Relaxed structures: WMoN2Cl2

In WMoN2Cl2, every Cl atom was replaced by F, Br or I. Each began in the structure of WMoN2Cl2, and the atoms and the lattice relaxed within its symmetry.

WMoN2Cl2 (P-6m2), unstable to distortion according to a learned potential, relaxed in vdW-DF-cx (SIESTA):
{"group": "P-6m2", "cell": {"a": 2.975, "c": 10.623}, "sites": [["Cl", "2i", "2/3", "1/3", 0.3274], ["Mo", "1e", "2/3", "1/3", 0], ["N", "2h", "1/3", "2/3", 0.108], ["W", "1d", "1/3", "2/3", 0.5]]}

WMoN2F2 (P-6m2), unstable to distortion according to a learned potential, relaxed in vdW-DF-cx (SIESTA):
{"group": "P-6m2", "cell": {"a": 2.863, "c": 10.052}, "sites": [["F", "2i", "2/3", "1/3", 0.3465], ["Mo", "1e", "2/3", "1/3", 0], ["N", "2h", "1/3", "2/3", 0.1164], ["W", "1d", "1/3", "2/3", 0.5]]}

WMoN2Br2 (P-6m2), unstable to distortion according to a learned potential, relaxed in vdW-DF-cx (SIESTA):
{"group": "P-6m2", "cell": {"a": 3.036, "c": 10.928}, "sites": [["Br", "2i", "2/3", "1/3", 0.319], ["Mo", "1e", "2/3", "1/3", 0], ["N", "2h", "1/3", "2/3", 0.1037], ["W", "1d", "1/3", "2/3", 0.5]]}

WMoN2I2 (P-6m2), unstable to distortion according to a learned potential, relaxed in vdW-DF-cx (SIESTA):
{"group": "P-6m2", "cell": {"a": 3.155, "c": 11.263}, "sites": [["I", "2i", "2/3", "1/3", 0.311], ["Mo", "1e", "2/3", "1/3", 0], ["N", "2h", "1/3", "2/3", 0.0992], ["W", "1d", "1/3", "2/3", 0.5]]}

WMoN2Br2 (P-6m2), held on the lattice of WMoN2Cl2, relaxed in PBE+D3(BJ) (VASP):
{"group": "P-6m2", "cell": {"a": 2.978, "c": 10.623}, "sites": [["Br", "2i", "2/3", "1/3", 0.3162], ["Mo", "1e", "2/3", "1/3", 0], ["N", "2h", "1/3", "2/3", 0.1077], ["W", "1d", "1/3", "2/3", 0.5]]}

WMoN2Br2 (P-6m2), held on the lattice of WMoN2Cl2, relaxed in vdW-DF-cx (SIESTA):
{"group": "P-6m2", "cell": {"a": 2.975, "c": 10.622}, "sites": [["Br", "2i", "2/3", "1/3", 0.3148], ["Mo", "1e", "2/3", "1/3", 0], ["N", "2h", "1/3", "2/3", 0.1084], ["W", "1d", "1/3", "2/3", 0.5]]}
